Orthorhombic Hg3S2Se from first principles

This crystal was derived from Cd3S2Se (Pmn21; itself made from CdS by substitution) by replacing Cd by Hg.

Our DFT code relaxed the cell in r2SCAN, with our DFT code's soft PAW datasets, plane waves to 500 eV, Gaussian smearing of 0.02 eV. A copy was also relaxed with PBEsol (our DFT code).

Computing times, on virtual CPUs of a shared AMD EPYC server
Method | k-points | One run
r2SCAN (our DFT code) | 6×2×4 | 90 s on 1 CPU
PBEsol (our DFT code) | 6×2×4 | 63 s on 1 CPU
LAK (VASP) | 6×2×4 | not given
TASK (GPAW) | 6×2×4 | not given
HSE06 (VASP) | 3×1×2 | not given
One run is the wall time to compute the 12-atom cell from scratch, at fixed geometry with those k-points, plus any analysis of its bands, orbitals and charges, which differs between methods.

The formation energy's elemental references include the S8 molecule. For the thermal conductivity, force constants were fitted to randomly displaced supercells, with k-meshes of their own, for the phonons' Boltzmann equation with three-phonon, four-phonon and isotope scattering. The crystal is perfect, ordered and at its 0 K volume, and conduction and scattering by electrons are left out. With PBEsol, half of about 90 measured crystals came within a fifth and nine in ten within a factor of 1.7, not counting the softest and most anharmonic, for which no value is given. Heat that tunnels between modes is added, by Wigner's formula. Where a gap was too narrow for Born charges, long-range dipole forces are left out, which in tests changed a value by up to about 10%. Where vibrations are sensitive to thermal motion, as here, PBEsol has typically come out a sixth too low. A random alloy can conduct several times less than an ordered one, and tens of times less if its masses differ widely.

Property | Method and value
Formation energy (eV/atom) | r2SCAN gives −0.233, PBEsol gives −0.200
Volume per atom (Å³) | r2SCAN gives 27.16, PBEsol gives 26.46
Mean lattice thermal conductivity at 300 K (W/(m K)) | PBEsol gives 0.9
Bulk modulus (GPa) | PBEsol gives 57

It has no band gap in r2SCAN.

At 0 K, r2SCAN finds no imaginary vibration at the zone centre.

data_Hg3S2Se
_symmetry_space_group_name_H-M 'Pmn21'
_symmetry_Int_Tables_number 31
_cell_length_a 4.246
_cell_length_b 12.765
_cell_length_c 6.013
_cell_angle_alpha 90
_cell_angle_beta 90
_cell_angle_gamma 90
loop_
_atom_site_label
_atom_site_fract_x
_atom_site_fract_y
_atom_site_fract_z
S1 0 0.2417 0.2511
S2 0 0.9198 0.2479
Se1 0 0.587 0.2502
Hg1 0 0.7573 0.9936
Hg2 0 0.409 0.0191
Hg3 0 0.0817 0.9882